Relaxed structures: Ta3B2

The outermost plane of Ta on both faces of a (101) film of Ta3B2 was replaced by V, Nb or Hf. The film has 30 atoms in its cell. They relaxed, at the in-plane lattice that an earlier step gave it.

A (101) film of Ta3B2, about 9 Å thick, relaxed in PBEsol:
30
Lattice="6.1559 0 0 0 6.9695 0 0 0 21.2395" pbc="T T F"
Ta 5.044 0.989 6.688
B 2.424 4.878 6.928
Ta 0.083 5.528 7.021
B 3.82 5.975 7.313
Ta 1.142 3.01 7.573
Ta 4.133 3.707 7.958
B 0.621 0.635 8.141
Ta 3.046 1.157 8.378
B 5.463 1.793 8.778
Ta 1.982 5.675 9.037
Ta 5.044 6.421 9.399
B 2.403 3.3 9.571
Ta 6.152 3.909 9.869
B 3.738 4.479 10.192
Ta 1.074 1.394 10.409
Ta 4.152 2.166 10.831
B 0.66 6.05 11.047
Ta 3.074 6.62 11.37
B 5.48 0.26 11.668
Ta 1.966 4.109 11.841
Ta 5.06 4.854 12.202
B 2.385 1.767 12.462
Ta 6.124 2.403 12.862
B 3.699 2.925 13.099
Ta 1.055 6.823 13.282
Ta 4.22 0.55 13.666
B 0.742 4.555 13.926
Ta 3.161 5.002 14.218
B 5.502 5.651 14.311
Ta 1.967 2.57 14.551

A (101) film of Ta3B2, about 9 Å thick, relaxed in r2SCAN:
30
Lattice="6.1559 0 0 0 6.9695 0 0 0 21.2395" pbc="T T F"
Ta 5.043 1.014 6.657
B 2.426 4.888 6.898
Ta 0.09 5.537 6.989
B 3.827 5.977 7.271
Ta 1.142 3.016 7.551
Ta 4.132 3.709 7.936
B 0.616 0.641 8.122
Ta 3.044 1.156 8.361
B 5.461 1.795 8.767
Ta 1.981 5.672 9.026
Ta 5.042 6.422 9.388
B 2.403 3.3 9.563
Ta 6.151 3.911 9.867
B 3.738 4.478 10.189
Ta 1.072 1.394 10.406
Ta 4.15 2.166 10.834
B 0.66 6.051 11.05
Ta 3.073 6.618 11.372
B 5.481 0.259 11.676
Ta 1.964 4.107 11.851
Ta 5.059 4.857 12.213
B 2.383 1.765 12.473
Ta 6.122 2.404 12.879
B 3.694 2.919 13.118
Ta 1.054 6.82 13.303
Ta 4.22 0.544 13.689
B 0.749 4.552 13.968
Ta 3.168 4.993 14.251
B 5.504 5.642 14.342
Ta 1.965 2.546 14.582

A (101) film of Ta3B2, about 9 Å thick, with V for the outermost Ta, relaxed in PBEsol:
30
Lattice="6.1559 0 0 0 6.9695 0 0 0 20.8639" pbc="T T F"
V 5.028 0.89 6.627
B 2.425 4.878 6.749
Ta 0.069 5.555 6.847
B 3.816 5.972 7.136
Ta 1.148 3.028 7.388
Ta 4.132 3.712 7.778
B 0.611 0.644 7.954
Ta 3.064 1.154 8.17
B 5.466 1.791 8.568
Ta 1.983 5.681 8.856
Ta 5.046 6.421 9.221
B 2.408 3.297 9.379
Ta 6.154 3.907 9.677
B 3.738 4.478 10.005
Ta 1.079 1.399 10.22
Ta 4.156 2.161 10.644
B 0.66 6.051 10.859
Ta 3.076 6.622 11.187
B 5.486 0.262 11.485
Ta 1.968 4.108 11.643
Ta 5.061 4.848 12.008
B 2.388 1.769 12.296
Ta 6.142 2.406 12.694
B 3.689 2.916 12.909
Ta 1.054 6.818 13.086
Ta 4.226 0.531 13.475
B 0.738 4.557 13.727
Ta 3.147 4.974 14.017
B 5.503 5.651 14.115
V 1.951 2.67 14.237

A (101) film of Ta3B2, about 9 Å thick, with V for the outermost Ta, relaxed in r2SCAN:
30
Lattice="6.1559 0 0 0 6.9695 0 0 0 20.8639" pbc="T T F"
V 5.025 0.914 6.592
B 2.425 4.883 6.716
Ta 0.077 5.565 6.819
B 3.82 5.976 7.094
Ta 1.148 3.032 7.367
Ta 4.131 3.715 7.755
B 0.608 0.648 7.936
Ta 3.064 1.152 8.151
B 5.465 1.795 8.558
Ta 1.983 5.678 8.844
Ta 5.045 6.422 9.211
B 2.409 3.297 9.37
Ta 6.155 3.909 9.675
B 3.739 4.477 10.001
Ta 1.076 1.397 10.217
Ta 4.154 2.163 10.646
B 0.661 6.052 10.863
Ta 3.077 6.62 11.189
B 5.487 0.263 11.494
Ta 1.967 4.107 11.653
Ta 5.061 4.851 12.019
B 2.387 1.764 12.306
Ta 6.142 2.408 12.713
B 3.686 2.911 12.928
Ta 1.053 6.815 13.108
Ta 4.226 0.528 13.497
B 0.742 4.554 13.77
Ta 3.155 4.964 14.045
B 5.503 5.646 14.147
V 1.947 2.646 14.272

A (101) film of Ta3B2, about 9 Å thick, with Nb for the outermost Ta, relaxed in PBEsol:
30
Lattice="6.1559 0 0 0 6.9695 0 0 0 20.8639" pbc="T T F"
Nb 5.04 0.969 6.477
B 2.422 4.869 6.741
Ta 0.081 5.537 6.839
B 3.808 5.963 7.138
Ta 1.146 3.014 7.395
Ta 4.134 3.71 7.775
B 0.626 0.64 7.957
Ta 3.053 1.157 8.182
B 5.469 1.794 8.58
Ta 1.98 5.678 8.85
Ta 5.042 6.422 9.206
B 2.404 3.298 9.385
Ta 6.153 3.909 9.684
B 3.736 4.479 10.007
Ta 1.075 1.393 10.224
Ta 4.153 2.167 10.64
B 0.658 6.05 10.857
Ta 3.075 6.621 11.18
B 5.482 0.262 11.479
Ta 1.964 4.107 11.657
Ta 5.058 4.851 12.014
B 2.391 1.766 12.284
Ta 6.131 2.403 12.682
B 3.704 2.919 12.907
Ta 1.056 6.819 13.089
Ta 4.224 0.546 13.469
B 0.73 4.567 13.726
Ta 3.159 4.992 14.025
B 5.5 5.66 14.123
Nb 1.962 2.59 14.387

A (101) film of Ta3B2, about 9 Å thick, with Nb for the outermost Ta, relaxed in r2SCAN:
30
Lattice="6.1559 0 0 0 6.9695 0 0 0 20.8639" pbc="T T F"
Nb 5.037 0.993 6.44
B 2.424 4.875 6.709
Ta 0.088 5.545 6.809
B 3.812 5.963 7.097
Ta 1.145 3.019 7.375
Ta 4.133 3.712 7.754
B 0.622 0.646 7.937
Ta 3.052 1.156 8.165
B 5.467 1.796 8.569
Ta 1.979 5.675 8.838
Ta 5.041 6.423 9.195
B 2.405 3.298 9.376
Ta 6.153 3.91 9.682
B 3.736 4.478 10.004
Ta 1.073 1.392 10.221
Ta 4.151 2.168 10.643
B 0.658 6.051 10.86
Ta 3.075 6.619 11.182
B 5.483 0.262 11.487
Ta 1.963 4.106 11.669
Ta 5.057 4.854 12.026
B 2.389 1.763 12.295
Ta 6.13 2.404 12.699
B 3.7 2.914 12.927
Ta 1.056 6.817 13.11
Ta 4.223 0.541 13.489
B 0.734 4.566 13.767
Ta 3.166 4.984 14.054
B 5.502 5.654 14.154
Nb 1.959 2.567 14.424

A (101) film of Ta3B2, about 9 Å thick, with Hf for the outermost Ta, relaxed in PBEsol:
30
Lattice="6.1559 0 0 0 6.9695 0 0 0 20.8639" pbc="T T F"
Hf 5.052 1.041 6.361
B 2.43 4.88 6.739
Ta 0.112 5.482 6.838
B 3.814 5.963 7.143
Ta 1.155 3.014 7.401
Ta 4.121 3.705 7.786
B 0.616 0.634 7.954
Ta 3.021 1.15 8.184
B 5.457 1.788 8.576
Ta 1.978 5.673 8.861
Ta 5.05 6.425 9.19
B 2.399 3.299 9.397
Ta 6.151 3.904 9.691
B 3.736 4.477 10.01
Ta 1.077 1.394 10.217
Ta 4.155 2.165 10.647
B 0.658 6.052 10.854
Ta 3.073 6.626 11.173
B 5.477 0.26 11.467
Ta 1.972 4.104 11.674
Ta 5.056 4.856 12.003
B 2.379 1.771 12.287
Ta 6.099 2.41 12.68
B 3.694 2.925 12.909
Ta 1.043 6.824 13.077
Ta 4.233 0.545 13.463
B 0.736 4.566 13.721
Ta 3.19 5.047 14.026
B 5.508 5.649 14.125
Hf 1.974 2.519 14.503

A (101) film of Ta3B2, about 9 Å thick, with Hf for the outermost Ta, relaxed in r2SCAN:
30
Lattice="6.1559 0 0 0 6.9695 0 0 0 20.8639" pbc="T T F"
Hf 5.055 1.069 6.326
B 2.432 4.894 6.706
Ta 0.123 5.488 6.803
B 3.82 5.969 7.102
Ta 1.156 3.026 7.379
Ta 4.117 3.708 7.766
B 0.611 0.64 7.933
Ta 3.014 1.148 8.168
B 5.455 1.791 8.563
Ta 1.976 5.671 8.852
Ta 5.049 6.427 9.178
B 2.399 3.301 9.391
Ta 6.149 3.905 9.687
B 3.735 4.477 10.007
Ta 1.078 1.394 10.212
Ta 4.156 2.165 10.652
B 0.657 6.052 10.856
Ta 3.071 6.624 11.177
B 5.477 0.259 11.473
Ta 1.971 4.103 11.685
Ta 5.054 4.859 12.012
B 2.377 1.769 12.301
Ta 6.092 2.412 12.696
B 3.688 2.92 12.931
Ta 1.039 6.821 13.098
Ta 4.234 0.534 13.485
B 0.742 4.561 13.762
Ta 3.201 5.041 14.061
B 5.51 5.635 14.158
Hf 1.977 2.49 14.538
